Relaxed structures: ScInAl4N6

The amount of Cd in ScInAl4N6 was varied, by putting it in place of one Al atom (site 2 of 2) in cells of 36 and 12 atoms. In each cell the atoms and the lattice relaxed.

ScInAl4N6 (Cm), relaxed in PBE (VASP):
{"group": "Cm", "cell": {"a": 5.661, "b": 9.847, "c": 5.153, "beta": 90.12}, "sites": [["Al", "4b", 0.1628, 0.1712, 0.4917], ["Al", "4b", 0.338, 0.3284, 0.9903], ["In", "2a", 0.1752, 0.5, 0.4827], ["N", "2a", 0.1948, 0.5, 0.9125], ["N", "2a", 0.2958, 0, 0.3946], ["N", "4b", 0.1534, 0.1813, 0.8616], ["N", "4b", 0.3509, 0.3147, 0.3599], ["Sc", "2a", 0.324, 0, 0.979]]}

Cd substituting for Al (site 2 of 2) in ScInAl4N6 (Cm), 8.33% Cd, spin-polarized, relaxed in PBE (VASP):
36
Lattice="-5.7262 -0.0013 5.2001 2.8503 -4.966 5.1873 2.8547 4.9711 5.1897" pbc="T T T"
N -1.683 0.011 3.133
N 0.834 -1.822 3.344
N 0.849 1.84 3.331
Al 0.962 -1.65 5.248
Sc -1.878 -0.003 5.275
Al 0.916 1.708 5.255
N -4.015 -0.007 5.645
N 1.779 0.033 5.635
N 1.989 -3.121 5.912
N -0.899 1.741 5.895
N 1.945 3.199 5.881
N -0.752 -1.565 5.993
Al 1.924 -3.256 7.826
Al -0.996 1.674 7.8
Al 1.944 3.317 7.787
Al -0.93 -1.663 7.87
In -3.877 0.004 7.88
In 1.88 -0.044 7.854
N 0.845 1.835 8.222
N 4.025 -0.013 8.341
N -1.727 0.01 8.373
N -2.024 -3.12 8.495
N 0.848 -1.845 8.535
N -2.019 3.114 8.516
Al -1.95 -3.257 10.432
Al 0.916 -1.765 10.445
Al -1.998 3.278 10.427
Sc -1.868 -0.006 10.513
Sc 3.875 0.023 10.491
Cd 0.919 1.701 10.487
N 1.88 -0.232 10.908
N -0.877 -1.828 11.111
N -1.151 1.803 11.185
Al -0.949 -1.71 13.027
In 1.851 -0.016 13.09
Al -0.985 1.706 13.06

Cd substituting for Al (site 2 of 2) in ScInAl4N6 (Cm), 25% Cd, spin-polarized, relaxed in PBE (VASP):
12
Lattice="0.0132 -0.0033 -5.3066 -5.8232 -0.0196 0.0143 -2.8946 5.0334 0.0103" pbc="T T T"
Al -1.946 3.308 -5.25
Sc -1.869 -0.006 -5.227
Cd -4.87 1.723 -5.177
N -6.758 4.784 -4.755
N -1.175 1.794 -4.48
N -3.642 3.457 -4.483
Al -1.011 1.709 -2.604
Al -3.801 3.362 -2.603
In -6.786 4.956 -2.556
N -4.943 1.847 -2.219
N -1.718 -0.006 -2.06
N -2.033 3.167 -1.855
